Relaxed structures: Zr4TiTaN6

Biaxial strain was applied to Zr4TiTaN6 in the (100) plane. Positive strain is tensile. Indices refer to the conventional cell of the ordered crystal (Amm2). The atoms and the rest of the lattice relaxed, so that the only stress is the imposed one.

Zr4TiTaN6 (Amm2), relaxed in PBEsol (VASP):
{"group": "Amm2", "cell": {"a": 5.395, "b": 3.09, "c": 16.056}, "sites": [["N", "4c", 0.2541, 0, 0.0031], ["N", "4c", 0.2577, 0, 0.3299], ["N", "4c", 0.2614, 0, 0.6669], ["Ta", "2b", 0.5, 0, 0.7742], ["Ti", "2b", 0.5, 0, 0.1131], ["Zr", "2a", 0, 0, 0.2213], ["Zr", "2a", 0, 0, 0.5569], ["Zr", "2a", 0, 0, 0.8891], ["Zr", "2b", 0.5, 0, 0.4458]]}

Zr4TiTaN6 (Amm2), -2% biaxial strain in the (100) plane, relaxed in r2SCAN (VASP):
{"group": "Amm2", "cell": {"a": 5.501, "b": 3.048, "c": 15.835}, "sites": [["N", "4c", 0.2545, 0, 0.9969], ["N", "4c", 0.2581, 0, 0.67], ["N", "4c", 0.2616, 0, 0.3334], ["Ta", "2b", 0.5, 0, 0.2264], ["Ti", "2b", 0.5, 0, 0.8861], ["Zr", "2a", 0, 0, 0.1108], ["Zr", "2a", 0, 0, 0.4435], ["Zr", "2a", 0, 0, 0.7783], ["Zr", "2b", 0.5, 0, 0.5543]]}

Zr4TiTaN6 (Amm2), -2% biaxial strain in the (100) plane, relaxed in PBEsol (VASP):
{"group": "Amm2", "cell": {"a": 5.455, "b": 3.029, "c": 15.735}, "sites": [["N", "4c", 0.2544, 0, 0.9969], ["N", "4c", 0.258, 0, 0.6698], ["N", "4c", 0.2622, 0, 0.3335], ["Ta", "2b", 0.5, 0, 0.2259], ["Ti", "2b", 0.5, 0, 0.8867], ["Zr", "2a", 0, 0, 0.1109], ["Zr", "2a", 0, 0, 0.4433], ["Zr", "2a", 0, 0, 0.7786], ["Zr", "2b", 0.5, 0, 0.5542]]}

Zr4TiTaN6 (Amm2), -1% biaxial strain in the (100) plane, relaxed in r2SCAN (VASP):
{"group": "Amm2", "cell": {"a": 5.472, "b": 3.079, "c": 15.996}, "sites": [["N", "4c", 0.2543, 0, 0.997], ["N", "4c", 0.2578, 0, 0.6702], ["N", "4c", 0.2612, 0, 0.3331], ["Ta", "2b", 0.5, 0, 0.2263], ["Ti", "2b", 0.5, 0, 0.8862], ["Zr", "2a", 0, 0, 0.1108], ["Zr", "2a", 0, 0, 0.4435], ["Zr", "2a", 0, 0, 0.7784], ["Zr", "2b", 0.5, 0, 0.5544]]}

Zr4TiTaN6 (Amm2), -1% biaxial strain in the (100) plane, relaxed in PBEsol (VASP):
{"group": "Amm2", "cell": {"a": 5.425, "b": 3.059, "c": 15.896}, "sites": [["N", "4c", 0.2543, 0, 0.9969], ["N", "4c", 0.2579, 0, 0.67], ["N", "4c", 0.2618, 0, 0.3333], ["Ta", "2b", 0.5, 0, 0.2259], ["Ti", "2b", 0.5, 0, 0.8868], ["Zr", "2a", 0, 0, 0.1109], ["Zr", "2a", 0, 0, 0.4432], ["Zr", "2a", 0, 0, 0.7786], ["Zr", "2b", 0.5, 0, 0.5542]]}

Zr4TiTaN6 (Amm2), +1% biaxial strain in the (100) plane, relaxed in r2SCAN (VASP):
{"group": "Amm2", "cell": {"a": 5.417, "b": 3.141, "c": 16.319}, "sites": [["N", "4c", 0.2539, 0, 0.9971], ["N", "4c", 0.2575, 0, 0.6705], ["N", "4c", 0.2603, 0, 0.3326], ["Ta", "2b", 0.5, 0, 0.2262], ["Ti", "2b", 0.5, 0, 0.8865], ["Zr", "2a", 0, 0, 0.1107], ["Zr", "2a", 0, 0, 0.4433], ["Zr", "2a", 0, 0, 0.7785], ["Zr", "2b", 0.5, 0, 0.5544]]}

Zr4TiTaN6 (Amm2), +1% biaxial strain in the (100) plane, relaxed in PBEsol (VASP):
{"group": "Amm2", "cell": {"a": 5.367, "b": 3.121, "c": 16.217}, "sites": [["N", "4c", 0.2539, 0, 0.997], ["N", "4c", 0.2575, 0, 0.6703], ["N", "4c", 0.261, 0, 0.3329], ["Ta", "2b", 0.5, 0, 0.2258], ["Ti", "2b", 0.5, 0, 0.8871], ["Zr", "2a", 0, 0, 0.1109], ["Zr", "2a", 0, 0, 0.4431], ["Zr", "2a", 0, 0, 0.7787], ["Zr", "2b", 0.5, 0, 0.5542]]}

Zr4TiTaN6 (Amm2), +2% biaxial strain in the (100) plane, relaxed in r2SCAN (VASP):
{"group": "Amm2", "cell": {"a": 5.392, "b": 3.172, "c": 16.481}, "sites": [["N", "4c", 0.2538, 0, 0.9972], ["N", "4c", 0.2573, 0, 0.6707], ["N", "4c", 0.2599, 0, 0.3323], ["Ta", "2b", 0.5, 0, 0.2261], ["Ti", "2b", 0.5, 0, 0.8866], ["Zr", "2a", 0, 0, 0.1107], ["Zr", "2a", 0, 0, 0.4433], ["Zr", "2a", 0, 0, 0.7785], ["Zr", "2b", 0.5, 0, 0.5544]]}

Zr4TiTaN6 (Amm2), +2% biaxial strain in the (100) plane, relaxed in PBEsol (VASP):
{"group": "Amm2", "cell": {"a": 5.34, "b": 3.152, "c": 16.377}, "sites": [["N", "4c", 0.2538, 0, 0.997], ["N", "4c", 0.2574, 0, 0.6704], ["N", "4c", 0.2606, 0, 0.3327], ["Ta", "2b", 0.5, 0, 0.2257], ["Ti", "2b", 0.5, 0, 0.8871], ["Zr", "2a", 0, 0, 0.1109], ["Zr", "2a", 0, 0, 0.443], ["Zr", "2a", 0, 0, 0.7787], ["Zr", "2b", 0.5, 0, 0.5542]]}

Zr4TiTaN6 (Amm2), +2% biaxial strain in the (100) plane, other dimensions held, relaxed in r2SCAN (VASP):
{"group": "Amm2", "cell": {"a": 5.444, "b": 3.172, "c": 16.481}, "sites": [["N", "4c", 0.2537, 0, 0.9973], ["N", "4c", 0.2575, 0, 0.6707], ["N", "4c", 0.26, 0, 0.3322], ["Ta", "2b", 0.5, 0, 0.2263], ["Ti", "2b", 0.5, 0, 0.8863], ["Zr", "2a", 0, 0, 0.1107], ["Zr", "2a", 0, 0, 0.4434], ["Zr", "2a", 0, 0, 0.7784], ["Zr", "2b", 0.5, 0, 0.5544]]}

Zr4TiTaN6 (Amm2), +2% biaxial strain in the (100) plane, other dimensions held, relaxed in PBEsol (VASP):
{"group": "Amm2", "cell": {"a": 5.395, "b": 3.152, "c": 16.377}, "sites": [["N", "4c", 0.2537, 0, 0.9972], ["N", "4c", 0.2577, 0, 0.6704], ["N", "4c", 0.2607, 0, 0.3325], ["Ta", "2b", 0.5, 0, 0.2259], ["Ti", "2b", 0.5, 0, 0.8869], ["Zr", "2a", 0, 0, 0.1109], ["Zr", "2a", 0, 0, 0.4431], ["Zr", "2a", 0, 0, 0.7786], ["Zr", "2b", 0.5, 0, 0.5542]]}
